Computed properties of Ge3Sn4C3 (R3m)

Ge3Sn4C3 was derived from Ge3Si4C3 (R3m; itself made from Si by substitution) by replacing Si by Sn.

r2SCAN: meta-GGA DFT (VASP), gave the structure
PBEsol: plane-wave DFT (VASP), relaxed for itself
PET-MAD-S 1.6: machine-learned potential, relaxed for itself

Computing times, on virtual CPUs of a shared AMD EPYC server
Method | k-points | One run
r2SCAN (VASP) | 10×10×10 | 3.5 min on 16 CPUs
PBEsol (VASP) | 10×10×10 | 3.2 min on 8 CPUs
TASK (VASP) | 10×10×10 | 19 min on 12 CPUs
PET-MAD-S 1.6 | n/a | under 1 s on 1 CPU
One run is the wall time to compute the 10-atom cell from scratch, at fixed geometry with those k-points, plus any analysis of its bands, orbitals and charges, which differs between methods.

A machine-learned potential finds that this structure, once disturbed, distorts and gains at least 48 meV per atom. The formation energy's elemental references include diamond-cubic C. The density of states is a broadened average over interpolated bands, and can be 20% or more from the value at the Fermi level itself.

data_Ge3Sn4C3
_symmetry_space_group_name_H-M 'R3m'
_symmetry_Int_Tables_number 160
_cell_length_a 3.324
_cell_length_b 3.324
_cell_length_c 60.383
_cell_angle_alpha 90
_cell_angle_beta 90
_cell_angle_gamma 120
loop_
_atom_site_label
_atom_site_fract_x
_atom_site_fract_y
_atom_site_fract_z
C1 0 0 0.3237
C2 0 0 0.0864
C3 0 0 0.3471
Sn1 0 0 0.971
Sn2 0 0 0.9173
Sn3 0 0 0.4982
Sn4 0 0 0.6978
Ge1 0 0 0.545
Ge2 0 0 0.1205
Ge3 0 0 0.7431

Formation energy (eV/atom): r2SCAN gives 0.646, PBEsol gives 0.558, PET-MAD-S 1.6 gives 0.655
Volume per atom (Å³): r2SCAN gives 19.26, PBEsol gives 18.86, PET-MAD-S 1.6 gives 19.31
Density of states at E_F (states/eV per atom): r2SCAN gives 0.30, PBEsol gives 0.32

It has no band gap in r2SCAN.

At 0 K, PET-MAD-S 1.6 finds almost no stiffness against one strain. In r2SCAN it is unstable against its elements.